Relaxed structures: Ba10As5ClBr4

In Ba10As5ClBr4, every Ba atom was replaced by Ca or Sr. Each began in the structure of Ba10As5ClBr4, and the atoms and the lattice relaxed within its symmetry.

Ba10As5ClBr4 (R-3m), relaxed in PBEsol (VASP):
{"group": "R-3m", "cell": {"a": 4.723, "c": 115.599}, "sites": [["As", "3b", 0, 0, 0.5], ["As", "6c", 0, 0, 0.0994], ["As", "6c", 0, 0, 0.3013], ["Ba", "6c", 0, 0, 0.0469], ["Ba", "6c", 0, 0, 0.1518], ["Ba", "6c", 0, 0, 0.2488], ["Ba", "6c", 0, 0, 0.3505], ["Ba", "6c", 0, 0, 0.4475], ["Br", "6c", 0, 0, 0.2003], ["Br", "6c", 0, 0, 0.399], ["Cl", "3a", 0, 0, 0]]}

Sr10As5ClBr4 (R-3m), held on the lattice of Ba10As5ClBr4, relaxed in PBEsol (VASP):
{"group": "R-3m", "cell": {"a": 4.723, "c": 115.593}, "sites": [["As", "3b", 0, 0, 0.5], ["As", "6c", 0, 0, 0.0994], ["As", "6c", 0, 0, 0.3011], ["Br", "6c", 0, 0, 0.2003], ["Br", "6c", 0, 0, 0.3991], ["Cl", "3a", 0, 0, 0], ["Sr", "6c", 0, 0, 0.0458], ["Sr", "6c", 0, 0, 0.153], ["Sr", "6c", 0, 0, 0.2475], ["Sr", "6c", 0, 0, 0.352], ["Sr", "6c", 0, 0, 0.4464]]}
